Relaxed structures: Pd3Sn

Superlattices of Pd3Sn and Pd3Pb were built with (111) interfaces. Each has n planes of Sn and then n of Pb, and n was varied. Each stands free: its atoms and lattice relaxed, so the two kinds of layer share one in-plane lattice. The two pure crystals are given unstrained, in the same structure.

Pd6SnPb (Fm-3m), 1 + 1 superlattice, relaxed in r2SCAN:
{"group": "Fm-3m", "cell": {"a": 8.073}, "sites": [["Pb", "4a", 0, 0, 0], ["Pd", "24d", 0, 0.25, 0.25], ["Sn", "4b", 0, 0, 0.5]]}

Pd6SnPb (Fm-3m), 1 + 1 superlattice, relaxed in PBEsol:
{"group": "Fm-3m", "cell": {"a": 8.012}, "sites": [["Pb", "4a", 0, 0, 0], ["Pd", "24d", 0, 0.25, 0.25], ["Sn", "4b", 0, 0, 0.5]]}

Pd6SnPb (R-3m), 2 + 2 superlattice, relaxed in PBEsol:
{"group": "R-3m", "cell": {"a": 5.667, "c": 27.742}, "sites": [["Pb", "6c", 0, 0, 0.1252], ["Pd", "18h", 0.0025, 0.5012, 0.374], ["Pd", "18h", 0.0027, 0.5014, 0.1238], ["Sn", "6c", 0, 0, 0.3749]]}

Pd3Pb (Pm-3m), relaxed in r2SCAN:
{"group": "Pm-3m", "cell": {"a": 4.071}, "sites": [["Pb", "1a", 0, 0, 0], ["Pd", "3c", 0, 0.5, 0.5]]}
